Relaxed structures: TaNbAl6

A uniaxial stress strained TaNbAl6 along [001]. Positive strain is tensile. Indices refer to the conventional cell of the ordered crystal (C2/m). On the tetragonal axes of the simpler crystal in which Nb and Ta aren't told apart, [001] is of the type <101>. The atoms and the rest of the lattice relaxed, so that the only stress is the imposed one.

TaNbAl6 (C2/m), relaxed in r2SCAN (VASP):
{"group": "C2/m", "cell": {"a": 14.316, "b": 3.833, "c": 9.355, "beta": 102.41}, "sites": [["Al", "2b", 0, 0.5, 0], ["Al", "2c", 0, 0, 0.5], ["Al", "4i", 0.0622, 0, 0.8131], ["Al", "4i", 0.0628, 0.5, 0.3119], ["Al", "4i", 0.1874, 0, 0.4369], ["Al", "4i", 0.1876, 0.5, 0.938], ["Al", "4i", 0.2496, 0, 0.7491], ["Nb", "4i", 0.1247, 0.5, 0.625], ["Ta", "4i", 0.1254, 0, 0.125]]}

TaNbAl6 (C2/m), +0.8% uniaxial strain along [001], relaxed in r2SCAN (VASP):
{"group": "C2/m", "cell": {"a": 14.306, "b": 3.827, "c": 9.43, "beta": 102.48}, "sites": [["Al", "2b", 0, 0.5, 0], ["Al", "2c", 0, 0, 0.5], ["Al", "4i", 0.0621, 0, 0.8131], ["Al", "4i", 0.0627, 0.5, 0.3118], ["Al", "4i", 0.1874, 0, 0.437], ["Al", "4i", 0.1877, 0.5, 0.9381], ["Al", "4i", 0.2496, 0, 0.7491], ["Nb", "4i", 0.1246, 0.5, 0.625], ["Ta", "4i", 0.1254, 0, 0.125]]}

TaNbAl6 (C2/m), +0.8% uniaxial strain along [001], relaxed in PBEsol (VASP):
{"group": "C2/m", "cell": {"a": 14.294, "b": 3.821, "c": 9.429, "beta": 102.55}, "sites": [["Al", "2b", 0, 0.5, 0], ["Al", "2c", 0, 0, 0.5], ["Al", "4i", 0.0621, 0, 0.8129], ["Al", "4i", 0.0627, 0.5, 0.3119], ["Al", "4i", 0.1875, 0, 0.4371], ["Al", "4i", 0.1877, 0.5, 0.9381], ["Al", "4i", 0.2495, 0, 0.749], ["Nb", "4i", 0.1246, 0.5, 0.625], ["Ta", "4i", 0.1254, 0, 0.1251]]}

TaNbAl6 (C2/m), +1.6% uniaxial strain along [001], relaxed in r2SCAN (VASP):
{"group": "C2/m", "cell": {"a": 14.297, "b": 3.821, "c": 9.505, "beta": 102.55}, "sites": [["Al", "2b", 0, 0.5, 0], ["Al", "2c", 0, 0, 0.5], ["Al", "4i", 0.0621, 0, 0.813], ["Al", "4i", 0.0626, 0.5, 0.3116], ["Al", "4i", 0.1875, 0, 0.4371], ["Al", "4i", 0.1878, 0.5, 0.9382], ["Al", "4i", 0.2496, 0, 0.749], ["Nb", "4i", 0.1246, 0.5, 0.625], ["Ta", "4i", 0.1254, 0, 0.125]]}

TaNbAl6 (C2/m), +1.6% uniaxial strain along [001], relaxed in PBEsol (VASP):
{"group": "C2/m", "cell": {"a": 14.282, "b": 3.815, "c": 9.504, "beta": 102.6}, "sites": [["Al", "2b", 0, 0.5, 0], ["Al", "2c", 0, 0, 0.5], ["Al", "4i", 0.0621, 0, 0.8128], ["Al", "4i", 0.0626, 0.5, 0.3117], ["Al", "4i", 0.1875, 0, 0.4372], ["Al", "4i", 0.1877, 0.5, 0.9382], ["Al", "4i", 0.2495, 0, 0.749], ["Nb", "4i", 0.1246, 0.5, 0.625], ["Ta", "4i", 0.1254, 0, 0.1251]]}

TaNbAl6 (C2/m), +2.4% uniaxial strain along [001], relaxed in r2SCAN (VASP):
{"group": "C2/m", "cell": {"a": 14.288, "b": 3.814, "c": 9.58, "beta": 102.6}, "sites": [["Al", "2b", 0, 0.5, 0], ["Al", "2c", 0, 0, 0.5], ["Al", "4i", 0.062, 0, 0.8129], ["Al", "4i", 0.0626, 0.5, 0.3115], ["Al", "4i", 0.1876, 0, 0.4372], ["Al", "4i", 0.1878, 0.5, 0.9384], ["Al", "4i", 0.2496, 0, 0.749], ["Nb", "4i", 0.1246, 0.5, 0.625], ["Ta", "4i", 0.1254, 0, 0.125]]}

TaNbAl6 (C2/m), +2.4% uniaxial strain along [001], relaxed in PBEsol (VASP):
{"group": "C2/m", "cell": {"a": 14.27, "b": 3.809, "c": 9.578, "beta": 102.64}, "sites": [["Al", "2b", 0, 0.5, 0], ["Al", "2c", 0, 0, 0.5], ["Al", "4i", 0.062, 0, 0.8127], ["Al", "4i", 0.0625, 0.5, 0.3116], ["Al", "4i", 0.1876, 0, 0.4373], ["Al", "4i", 0.1878, 0.5, 0.9384], ["Al", "4i", 0.2495, 0, 0.749], ["Nb", "4i", 0.1246, 0.5, 0.625], ["Ta", "4i", 0.1254, 0, 0.125]]}

TaNbAl6 (C2/m), +2.4% uniaxial strain along [001], other dimensions held, relaxed in r2SCAN (VASP):
{"group": "C2/m", "cell": {"a": 14.333, "b": 3.832, "c": 9.58, "beta": 102.7}, "sites": [["Al", "2b", 0, 0.5, 0], ["Al", "2c", 0, 0, 0.5], ["Al", "4i", 0.062, 0, 0.813], ["Al", "4i", 0.0626, 0.5, 0.3115], ["Al", "4i", 0.1876, 0, 0.4371], ["Al", "4i", 0.1878, 0.5, 0.9383], ["Al", "4i", 0.2496, 0, 0.749], ["Nb", "4i", 0.1246, 0.5, 0.625], ["Ta", "4i", 0.1254, 0, 0.125]]}

TaNbAl6 (C2/m), +2.4% uniaxial strain along [001], other dimensions held, relaxed in PBEsol (VASP):
{"group": "C2/m", "cell": {"a": 14.321, "b": 3.826, "c": 9.578, "beta": 102.77}, "sites": [["Al", "2b", 0, 0.5, 0], ["Al", "2c", 0, 0, 0.5], ["Al", "4i", 0.062, 0, 0.8128], ["Al", "4i", 0.0626, 0.5, 0.3116], ["Al", "4i", 0.1876, 0, 0.4372], ["Al", "4i", 0.1878, 0.5, 0.9383], ["Al", "4i", 0.2495, 0, 0.749], ["Nb", "4i", 0.1246, 0.5, 0.625], ["Ta", "4i", 0.1254, 0, 0.1251]]}
